Trigonal NaLi2BiBr6 from first principles

The starting structure is a calculated one from the Alexandria database (agm004955607).

Structure relaxed by HSE06 in our DFT code. Relaxed separately: r2SCAN (our DFT code) and the machine-learned potential PET-OMat-S.

Computing times, on virtual CPUs of a shared AMD EPYC server
Method | k-points | One run
HSE06 (our DFT code) | 5×5×5 | 2.6 min on 4 CPUs
r2SCAN (our DFT code) | 5×5×5 | 60 s on 1 CPU
rSCAN (GPAW) | 5×5×5 | not given
TASK (VASP) | 5×5×5 | not given
DD-RSH-CAM (our DFT code) | 3×3×3 | 1.7 min on 1 CPU
HSE06+BSE (VASP) | 4×4×4 | not given
PET-OMat-S | n/a | under 1 s on 1 CPU
One run is the wall time to compute the 10-atom cell from scratch, at fixed geometry with those k-points, plus any analysis of its bands, orbitals and charges, which differs between methods. One run of DD-RSH-CAM (our DFT code) leaves out the run for its permittivity. The time of a method with +BSE in its name includes its semilocal bands and screening, but not the run whose gap it borrows.

Spin-orbit coupling is left out of the properties listed below, though the crystal holds Bi. The formation energy's elemental references include the Br2 molecule.

Band gap (eV): HSE06 gives 4.25, r2SCAN gives 3.71
Formation energy (eV/atom): HSE06 gives −1.367, r2SCAN gives −1.490, PET-OMat-S gives −1.356
Volume per atom (Å³): HSE06 gives 28.62, r2SCAN gives 28.25, PET-OMat-S gives 29.15
Bulk modulus (GPa): PET-OMat-S gives 18
Harmonic-mean electron mass (m_e): r2SCAN gives 1.010
Harmonic-mean hole mass (m_e): r2SCAN gives 1.77

In HSE06 the gap is indirect. TASK in the program VASP disagrees on the harmonic-mean electron mass, giving 1.785 m_e. Excitons were added by the Bethe-Salpeter equation (HSE06+BSE, in VASP), on PBEsol bands moved rigidly to the gap of HSE06. In tests, such excitons' binding energies lay up to 35% above those of published calculations. The ions are held still. In a polar crystal their screening weakens the real binding, at times severalfold if it is well under 1 eV. The equation's k-mesh and limited bands can put its refractive index 5% off, or 10% near the absorption edge. HSE06's gap is often 1 to 3 eV too narrow in a wide-gap crystal, and about 1 eV in a thin film, which puts the excitons too low by as much, and an index up to 15% too high. In HSE06+BSE, the lowest direct exciton's binding energy is 0.85 eV, the lowest bright exciton's energy is 3.58 eV and the mean refractive index at 589 nm is 2.29. The binding energy counts from the smallest direct gap, and that exciton is bright.

At 0 K, HSE06 finds no imaginary vibration at the zone centre.

The crystal is trigonal (R3). Its primitive cell in POSCAR format:
NaLi2BiBr6
1.0
3.5686 2.0603 6.4883
-3.5686 2.0603 6.4883
0 -4.1207 6.4883
Li Na Br Bi
2 1 6 1
Direct
0.8073 0.8073 0.8073
0.2876 0.2876 0.2876
0.0001 0.0001 0.0001
0.5719 0.9123 0.198
0.9123 0.198 0.5719
0.198 0.5719 0.9123
0.4347 0.0714 0.6828
0.0714 0.6828 0.4347
0.6828 0.4347 0.0714
0.4874 0.4874 0.4874

Na has 6 Br at 2.95 to 3.04 Å; Li has 6 Br at 2.64 to 3.05 Å; Bi has 6 Br at 2.82 to 2.92 Å.